Relaxed structures: Ti2CoAl5

Hydrostatic pressure was applied to Ti2CoAl5. The atoms and the lattice relaxed at each pressure.

Ti2CoAl5 (P4/mmm), spin-polarized, relaxed in LDA (GPAW) (doubtful):
{"group": "P4/mmm", "cell": {"a": 5.464, "c": 3.781}, "sites": [["Al", "1c", 0.5, 0.5, 0], ["Al", "4k", 0.2365, 0.2365, 0.5], ["Co", "1a", 0, 0, 0], ["Ti", "2f", 0, 0.5, 0]]}

Ti2CoAl5 (P4/mmm), spin-polarized, relaxed in r2SCAN (VASP) (doubtful):
{"group": "P4/mmm", "cell": {"a": 5.524, "c": 3.861}, "sites": [["Al", "1c", 0.5, 0.5, 0], ["Al", "4k", 0.2385, 0.2385, 0.5], ["Co", "1a", 0, 0, 0], ["Ti", "2f", 0, 0.5, 0]]}

Ti2CoAl5 (P4/mmm), at 1.5 GPa, spin-polarized, relaxed in PBEsol (VASP):
{"group": "P4/mmm", "cell": {"a": 5.491, "c": 3.81}, "sites": [["Al", "1c", 0.5, 0.5, 0], ["Al", "4k", 0.2374, 0.2374, 0.5], ["Co", "1a", 0, 0, 0], ["Ti", "2f", 0, 0.5, 0]]}

Ti2CoAl5 (P4/mmm), at 1.5 GPa, spin-polarized, relaxed in r2SCAN (VASP) (doubtful):
{"group": "P4/mmm", "cell": {"a": 5.502, "c": 3.846}, "sites": [["Al", "1c", 0.5, 0.5, 0], ["Al", "4k", 0.2386, 0.2386, 0.5], ["Co", "1a", 0, 0, 0], ["Ti", "2f", 0, 0.5, 0]]}

Ti2CoAl5 (P4/mmm), at 3 GPa, spin-polarized, relaxed in PBEsol (VASP):
{"group": "P4/mmm", "cell": {"a": 5.47, "c": 3.797}, "sites": [["Al", "1c", 0.5, 0.5, 0], ["Al", "4k", 0.2376, 0.2376, 0.5], ["Co", "1a", 0, 0, 0], ["Ti", "2f", 0, 0.5, 0]]}

Ti2CoAl5 (P4/mmm), at 3 GPa, spin-polarized, relaxed in r2SCAN (VASP) (doubtful):
{"group": "P4/mmm", "cell": {"a": 5.482, "c": 3.832}, "sites": [["Al", "1c", 0.5, 0.5, 0], ["Al", "4k", 0.2388, 0.2388, 0.5], ["Co", "1a", 0, 0, 0], ["Ti", "2f", 0, 0.5, 0]]}

Ti2CoAl5 (P4/mmm), at 4.5 GPa, spin-polarized, relaxed in PBEsol (VASP):
{"group": "P4/mmm", "cell": {"a": 5.449, "c": 3.784}, "sites": [["Al", "1c", 0.5, 0.5, 0], ["Al", "4k", 0.2378, 0.2378, 0.5], ["Co", "1a", 0, 0, 0], ["Ti", "2f", 0, 0.5, 0]]}

Ti2CoAl5 (P4/mmm), at 4.5 GPa, spin-polarized, relaxed in LDA (GPAW) (doubtful):
{"group": "P4/mmm", "cell": {"a": 5.406, "c": 3.744}, "sites": [["Al", "1c", 0.5, 0.5, 0], ["Al", "4k", 0.2373, 0.2373, 0.5], ["Co", "1a", 0, 0, 0], ["Ti", "2f", 0, 0.5, 0]]}

Ti2CoAl5 (P4/mmm), at 4.5 GPa, spin-polarized, relaxed in r2SCAN (VASP) (doubtful):
{"group": "P4/mmm", "cell": {"a": 5.462, "c": 3.818}, "sites": [["Al", "1c", 0.5, 0.5, 0], ["Al", "4k", 0.2389, 0.2389, 0.5], ["Co", "1a", 0, 0, 0], ["Ti", "2f", 0, 0.5, 0]]}
